Hexagonal Ta2NbN3 from first principles

Ta2NbN3 was built from Ta2NbN3 (P-62m; itself made from TaN by substitution) by rearranging the Nb and Ta atoms into a pattern of space group P-62c.

How was it computed?
The geometry is from PBE (GPAW, 850 eV cutoff) under symmetry constraints. Values from the machine-learned potential PET-OMat-S follow a separate relaxation.

Computing times, on virtual CPUs of a shared server
Method | k-points | One run
PBE (GPAW) | 7×7×5 | 9.1 min on 8 CPUs
PET-OMat-S | n/a | under 1 s on 1 CPU
One run is the wall time to compute the 12-atom cell from scratch, at fixed geometry with those k-points, plus any analysis of its bands, orbitals and charges, which differs between methods.

The density of states is a broadened average over interpolated bands, and can be 20% or more from the value at the Fermi level itself. The k-mesh alone can make changes of about 3% in the density of states, so its trend here is hardly resolved.

What does the calculation predict?
Property | PBE | PET-OMat-S
Formation energy (eV/atom) | −1.148 | −1.184
Volume per atom (Å³) | 10.91 | 11.01
Bulk modulus (GPa) | n/a | 336
Density of states within 0.4 eV of E_F (states/eV per atom) | 0.08 | n/a

It has no band gap in PBE, and the states at the Fermi level are mainly Ta d and Nb d.

What is known of its stability?
At 0 K, PET-OMat-S finds no imaginary vibration in a supercell of 48 atoms.

Where are the atoms?
The crystal is hexagonal (P-62c). Its primitive cell in extended XYZ format, in Å:
12
Lattice="5.1134 0 0 -2.5567 4.4284 0 0 0 5.7827" pbc="T T T"
N -0.861 1.507 0
N -0.861 1.507 2.891
N 1.696 0.015 0
N 1.696 0.015 2.891
N 1.682 2.975 0
N 1.682 2.975 2.891
Nb -0.013 0.023 1.446
Nb 2.543 1.499 4.337
Ta -0.013 0.023 4.337
Ta 2.543 1.499 1.446
Ta -0.013 2.975 1.446
Ta -0.013 2.975 4.337